Computed properties of Na2AgSn (F-43m)

This crystal was derived from Li2AgSn (F-43m) by replacing Li by Na.

How was it computed?
Structure relaxed by PBEsol in the program VASP. Relaxed separately: the machine-learned potential PET-OMAD-S.

Computing times, on virtual CPUs of a shared Intel Xeon server
Method | k-points | One run
PBEsol (VASP) | 10×10×10 | 30 s on 1 CPU
r2SCAN (VASP) | 10×10×10 | 3.1 min on 1 CPU
PET-OMAD-S | n/a | under 1 s on 1 CPU
One run is the wall time to compute the 4-atom cell from scratch, at fixed geometry with those k-points, plus any analysis of its bands, orbitals and charges, which differs between methods.

The thermal expansion is from quasi-harmonic theory to first order, for the perfect crystal. Against 85 measured crystals, PBEsol's mean coefficient was typically 8% off in insulators and 12% in metals, mostly too low, and one time in ten a quarter off or more. The phonons were computed in supercells, with k-meshes of their own and a smearing of 0.3 eV. The learned potential's expansion is only a rough guide: typically 10% off PBEsol's, and at times a third or more. A metal's electrons add a small part, which the learned potential leaves out. The heat capacity is that of harmonic phonons and any free electrons at the static lattice, with the work of expansion. Against 97 measured crystals, PBEsol's heat capacity was typically 1.5% off, and one time in ten 5% or more.

Where are the atoms?
data_Na2AgSn
_symmetry_space_group_name_H-M 'F-43m'
_symmetry_Int_Tables_number 216
_cell_length_a 7.03
_cell_length_b 7.03
_cell_length_c 7.03
_cell_angle_alpha 90
_cell_angle_beta 90
_cell_angle_gamma 90
loop_
_atom_site_label
_atom_site_fract_x
_atom_site_fract_y
_atom_site_fract_z
Na1 0.25 0.25 0.25
Na2 0 0 0.5
Ag1 0.25 0.25 0.75
Sn1 0 0 0

What is known of its stability?
At 0 K, PBEsol finds no imaginary vibration at the zone centre.

What does the calculation predict?
Method | Formation energy (eV/atom) | Volume per atom (Å³) | Mean linear thermal expansion coefficient at 300 K (10⁻⁶/K) | Heat capacity at constant pressure at 300 K (J/(K·mol of atoms))
PBEsol | −0.136 | 21.71 | 34.6 | 26.0
PET-OMAD-S | −0.142 | 21.54 | 35.8 | 25.8

It has no band gap in PBEsol.